ZrCr2MnO8 (Cm)

This crystal was derived from V3MnO8 (Cm) by replacing V by Cr, then replacing 33.3% of the Cr by Ti in an ordered pattern, then replacing Ti by Zr.

The DFT code relaxed the cell in r2SCAN, with the DFT code's soft PAW datasets, plane waves to 500 eV, Gaussian smearing of 0.1 eV. That geometry also served for the hybrid HSE06. A copy was also relaxed with PBEsol.

Computing times, on virtual CPUs of a shared AMD EPYC server
Method | k-points | One run
r2SCAN | 10×10×6 | 3.5 min on 4 CPUs
PBEsol | 10×10×6 | 4.6 min on 2 CPUs
HSE03 | 5×5×3 | 79 s on 4 CPUs
HSE06 | 10×10×6 | 3 min on 16 CPUs
One run is the wall time to compute the 12-atom cell from scratch, at fixed geometry with those k-points, plus any analysis of its bands, orbitals and charges, which differs between methods.

The formation energy's elemental references include antiferromagnetic fcc Mn. Bulk ZrCr2MnO8 was computed with parallel spins. At its relaxed geometry under PBEsol, the lower of two antiparallel starts ends about 90 meV per magnetic atom higher, and no other order was tried.

Monoclinic, Cm (No. 8), with a = 12.218 Å, b = 3.801 Å, c = 6.381 Å, β = 106.6°
O 2a (0.9309, 0, 0.725), 2a (0.8481, 0, 0.056), 2a (0.7189, 0, 0.302), 2a (0.6515, 0, 0.679), 2a (0.5262, 0, 0.041), 2a (0.4419, 0, 0.400), 2a (0.1503, 0, 0.985), 2a (0.0609, 0, 0.339)
Zr 2a (0.8894, 0, 0.407)
Cr 2a (0.6818, 0, 0.980), 2a (0.5939, 0, 0.406)
Mn 2a (0.9932, 0, 0.004)

Property | Method and value
Band gap (eV) | r2SCAN gives 0.21, HSE06 gives 1.25, PBEsol gives 0.00
Formation energy (eV/atom) | r2SCAN gives −2.373, PBEsol gives −2.157
Spin moment per atom (μB) | r2SCAN gives 0.58, HSE06 gives 0.58, PBEsol gives 0.58
Volume per atom (Å³) | r2SCAN gives 11.83, PBEsol gives 11.70

The r2SCAN gap is so narrow that the bands may be crossed or inverted. PBEsol+DMFT in the program w2dynamics has no result, as it moved more charge than its fixed density allows.